Relaxed structures: Sn3S2Se

A uniaxial stress strained Sn3S2Se along [001]. Positive strain is tensile. Indices refer to the conventional cell of the ordered crystal (C2/m). The atoms and the rest of the lattice relaxed, so that the only stress is the imposed one.

Sn3S2Se (C2/m), unstable to distortion according to a learned potential, relaxed in rev-vdW-DF2 (VASP):
{"group": "C2/m", "cell": {"a": 11.626, "b": 4.141, "c": 12.494, "beta": 90.09}, "sites": [["S", "4i", 0.1483, 0.5, 0.4198], ["S", "4i", 0.1518, 0.5, 0.7449], ["Se", "4i", 0.1379, 0.5, 0.0841], ["Sn", "4i", 0.1241, 0, 0.258], ["Sn", "4i", 0.1263, 0, 0.9084], ["Sn", "4i", 0.1274, 0, 0.5827]]}

Sn3S2Se (C2/m), -2% uniaxial strain along [001], relaxed in rev-vdW-DF2 (VASP):
{"group": "C2/m", "cell": {"a": 11.652, "b": 4.183, "c": 12.244, "beta": 90.07}, "sites": [["S", "4i", 0.1487, 0.5, 0.4197], ["S", "4i", 0.1523, 0.5, 0.745], ["Se", "4i", 0.1388, 0.5, 0.0841], ["Sn", "4i", 0.1239, 0, 0.258], ["Sn", "4i", 0.1257, 0, 0.9084], ["Sn", "4i", 0.1272, 0, 0.5828]]}

Sn3S2Se (C2/m), -1% uniaxial strain along [001], relaxed in rev-vdW-DF2 (VASP):
{"group": "C2/m", "cell": {"a": 11.639, "b": 4.161, "c": 12.369, "beta": 90.08}, "sites": [["S", "4i", 0.1485, 0.5, 0.4198], ["S", "4i", 0.152, 0.5, 0.7449], ["Se", "4i", 0.1384, 0.5, 0.0841], ["Sn", "4i", 0.124, 0, 0.2579], ["Sn", "4i", 0.126, 0, 0.9083], ["Sn", "4i", 0.1273, 0, 0.5827]]}

Sn3S2Se (C2/m), +1% uniaxial strain along [001], relaxed in rev-vdW-DF2 (VASP):
{"group": "C2/m", "cell": {"a": 11.613, "b": 4.12, "c": 12.619, "beta": 90.08}, "sites": [["S", "4i", 0.1481, 0.5, 0.4198], ["S", "4i", 0.1515, 0.5, 0.7448], ["Se", "4i", 0.1373, 0.5, 0.0842], ["Sn", "4i", 0.1243, 0, 0.2582], ["Sn", "4i", 0.1267, 0, 0.9085], ["Sn", "4i", 0.1275, 0, 0.5828]]}

Sn3S2Se (C2/m), +2% uniaxial strain along [001], relaxed in rev-vdW-DF2 (VASP):
{"group": "C2/m", "cell": {"a": 11.598, "b": 4.1, "c": 12.744, "beta": 90.09}, "sites": [["S", "4i", 0.1478, 0.5, 0.4198], ["S", "4i", 0.1511, 0.5, 0.7447], ["Se", "4i", 0.1368, 0.5, 0.0843], ["Sn", "4i", 0.1246, 0, 0.2585], ["Sn", "4i", 0.1271, 0, 0.9088], ["Sn", "4i", 0.1276, 0, 0.5829]]}

Sn3S2Se (C2/m), +2% uniaxial strain along [001], other dimensions held, relaxed in rev-vdW-DF2 (VASP):
{"group": "C2/m", "cell": {"a": 11.626, "b": 4.141, "c": 12.744, "beta": 90.09}, "sites": [["S", "4i", 0.1477, 0.5, 0.4198], ["S", "4i", 0.151, 0.5, 0.7449], ["Se", "4i", 0.1368, 0.5, 0.0842], ["Sn", "4i", 0.1255, 0, 0.2582], ["Sn", "4i", 0.1277, 0, 0.9088], ["Sn", "4i", 0.1285, 0, 0.5828]]}
